Relaxed structures: AgGaSe2

In AgGaSe2, one Ag atom in 10 was replaced by Cu, Cd or Hg. All runs used one cell of 40 atoms, in which the atoms and the lattice relaxed.

Cu substituting for Ag in AgGaSe2 (I-42d), 1 in 10, relaxed in r2SCAN:
{"group": "I-4", "cell": {"a": 13.332, "c": 11.045}, "sites": [["Ag", "2c", 0, 0.5, 0.25], ["Ag", "8g", 0.0946, 0.8019, 0.7541], ["Ag", "8g", 0.0959, 0.3022, 0.5034], ["Cu", "2a", 0, 0, 0], ["Ga", "2b", 0, 0, 0.5], ["Ga", "2d", 0, 0.5, 0.75], ["Ga", "8g", 0.0984, 0.8015, 0.2486], ["Ga", "8g", 0.1006, 0.2951, 0.0021], ["Se", "8g", 0.0386, 0.1442, 0.3758], ["Se", "8g", 0.0432, 0.6627, 0.1245], ["Se", "8g", 0.0611, 0.1449, 0.8851], ["Se", "8g", 0.0622, 0.6367, 0.6272], ["Se", "8g", 0.2381, 0.7463, 0.3725]]}

Cu substituting for Ag in AgGaSe2 (I-42d), 1 in 10, relaxed in PBEsol:
{"group": "I-4", "cell": {"a": 13.135, "c": 11.123}, "sites": [["Ag", "2c", 0, 0.5, 0.25], ["Ag", "8g", 0.0952, 0.8022, 0.7543], ["Ag", "8g", 0.0961, 0.3019, 0.503], ["Cu", "2a", 0, 0, 0], ["Ga", "2b", 0, 0, 0.5], ["Ga", "2d", 0, 0.5, 0.75], ["Ga", "8g", 0.0985, 0.8015, 0.2483], ["Ga", "8g", 0.1008, 0.2956, 0.0018], ["Se", "8g", 0.0412, 0.1455, 0.3755], ["Se", "8g", 0.0446, 0.6599, 0.1243], ["Se", "8g", 0.0584, 0.1441, 0.8847], ["Se", "8g", 0.0604, 0.6397, 0.6272], ["Se", "8g", 0.2406, 0.7476, 0.3726]]}

Cu substituting for Ag in AgGaSe2 (I-42d), 1 in 10, relaxed in HSE06:
{"group": "I-4", "cell": {"a": 13.378, "c": 11.093}, "sites": [["Ag", "2c", 0, 0.5, 0.25], ["Ag", "8g", 0.0956, 0.8016, 0.7538], ["Ag", "8g", 0.0967, 0.3017, 0.5024], ["Cu", "2a", 0, 0, 0], ["Ga", "2b", 0, 0, 0.5], ["Ga", "2d", 0, 0.5, 0.75], ["Ga", "8g", 0.0987, 0.8015, 0.2485], ["Ga", "8g", 0.1005, 0.296, 0.0018], ["Se", "8g", 0.0379, 0.1438, 0.3754], ["Se", "8g", 0.043, 0.6632, 0.1247], ["Se", "8g", 0.0613, 0.6364, 0.6268], ["Se", "8g", 0.0617, 0.1467, 0.8842], ["Se", "8g", 0.2374, 0.7458, 0.3729]]}

Cd substituting for Ag in AgGaSe2 (I-42d), 1 in 10, relaxed in r2SCAN:
{"group": "I-4", "cell": {"a": 13.463, "c": 11.12}, "sites": [["Ag", "2c", 0, 0.5, 0.25], ["Ag", "8g", 0.1, 0.3006, 0.5009], ["Ag", "8g", 0.102, 0.799, 0.7492], ["Cd", "2a", 0, 0, 0], ["Ga", "2b", 0, 0, 0.5], ["Ga", "2d", 0, 0.5, 0.75], ["Ga", "8g", 0.0982, 0.7989, 0.253], ["Ga", "8g", 0.0995, 0.302, 0.0021], ["Se", "8g", 0.0385, 0.1439, 0.3762], ["Se", "8g", 0.0451, 0.6627, 0.1263], ["Se", "8g", 0.0557, 0.6372, 0.6254], ["Se", "8g", 0.0629, 0.1569, 0.8725], ["Se", "8g", 0.2367, 0.7443, 0.3753]]}

Cd substituting for Ag in AgGaSe2 (I-42d), 1 in 10, relaxed in PBEsol:
{"group": "I-4", "cell": {"a": 13.252, "c": 11.199}, "sites": [["Ag", "2c", 0, 0.5, 0.25], ["Ag", "8g", 0.0992, 0.3002, 0.5013], ["Ag", "8g", 0.1021, 0.7998, 0.7496], ["Cd", "2a", 0, 0, 0], ["Ga", "2b", 0, 0, 0.5], ["Ga", "2d", 0, 0.5, 0.75], ["Ga", "8g", 0.0977, 0.7981, 0.2521], ["Ga", "8g", 0.1002, 0.3023, 0.0028], ["Se", "8g", 0.0414, 0.1454, 0.376], ["Se", "8g", 0.0464, 0.6589, 0.1251], ["Se", "8g", 0.0551, 0.6404, 0.6259], ["Se", "8g", 0.0604, 0.157, 0.8722], ["Se", "8g", 0.2396, 0.7461, 0.3749]]}

Cd substituting for Ag in AgGaSe2 (I-42d), 1 in 10, relaxed in HSE06:
{"group": "I-4", "cell": {"a": 13.489, "c": 11.215}, "sites": [["Ag", "2c", 0, 0.5, 0.25], ["Ag", "8g", 0.0992, 0.3004, 0.5009], ["Ag", "8g", 0.1017, 0.799, 0.7493], ["Cd", "2a", 0, 0, 0], ["Ga", "2b", 0, 0, 0.5], ["Ga", "2d", 0, 0.5, 0.75], ["Ga", "8g", 0.0981, 0.7988, 0.2528], ["Ga", "8g", 0.0997, 0.3017, 0.0027], ["Se", "8g", 0.038, 0.1431, 0.376], ["Se", "8g", 0.0443, 0.6631, 0.1258], ["Se", "8g", 0.0571, 0.6364, 0.6253], ["Se", "8g", 0.0634, 0.1571, 0.8736], ["Se", "8g", 0.2363, 0.7439, 0.3753]]}

Hg substituting for Ag in AgGaSe2 (I-42d), 1 in 10, relaxed in r2SCAN:
{"group": "I-4", "cell": {"a": 13.528, "c": 11.018}, "sites": [["Ag", "2d", 0, 0.5, 0.75], ["Ag", "8g", 0.1025, 0.2988, 0.5008], ["Ag", "8g", 0.1035, 0.7987, 0.2524], ["Ga", "2b", 0, 0, 0.5], ["Ga", "2c", 0, 0.5, 0.25], ["Ga", "8g", 0.0993, 0.3036, 0.0006], ["Ga", "8g", 0.0999, 0.7984, 0.7477], ["Hg", "2a", 0, 0, 0], ["Se", "8g", 0.0368, 0.1434, 0.6247], ["Se", "8g", 0.0445, 0.6629, 0.8746], ["Se", "8g", 0.053, 0.6375, 0.3758], ["Se", "8g", 0.064, 0.1628, 0.1322], ["Se", "8g", 0.2362, 0.7417, 0.6236]]}

Hg substituting for Ag in AgGaSe2 (I-42d), 1 in 10, relaxed in PBEsol:
{"group": "I-4", "cell": {"a": 13.282, "c": 11.163}, "sites": [["Ag", "2c", 0, 0.5, 0.25], ["Ag", "8g", 0.1016, 0.2995, 0.5002], ["Ag", "8g", 0.103, 0.7993, 0.7482], ["Ga", "2b", 0, 0, 0.5], ["Ga", "2d", 0, 0.5, 0.75], ["Ga", "8g", 0.0991, 0.7982, 0.2525], ["Ga", "8g", 0.0995, 0.3033, 0.0006], ["Hg", "2a", 0, 0, 0], ["Se", "8g", 0.0402, 0.1453, 0.3758], ["Se", "8g", 0.0463, 0.6597, 0.1256], ["Se", "8g", 0.0526, 0.6404, 0.625], ["Se", "8g", 0.061, 0.16, 0.869], ["Se", "8g", 0.2393, 0.744, 0.3757]]}

Hg substituting for Ag in AgGaSe2 (I-42d), 1 in 10, relaxed in HSE06:
{"group": "I-4", "cell": {"a": 13.533, "c": 11.135}, "sites": [["Ag", "2c", 0, 0.5, 0.25], ["Ag", "8g", 0.1014, 0.2993, 0.4999], ["Ag", "8g", 0.1024, 0.7989, 0.7484], ["Ga", "2b", 0, 0, 0.5], ["Ga", "2d", 0, 0.5, 0.75], ["Ga", "8g", 0.0994, 0.3029, 0.0004], ["Ga", "8g", 0.0994, 0.7986, 0.2526], ["Hg", "2a", 0, 0, 0], ["Se", "8g", 0.0369, 0.143, 0.3756], ["Se", "8g", 0.0442, 0.6634, 0.1255], ["Se", "8g", 0.0545, 0.6367, 0.6246], ["Se", "8g", 0.0642, 0.1605, 0.8705], ["Se", "8g", 0.2361, 0.742, 0.376]]}
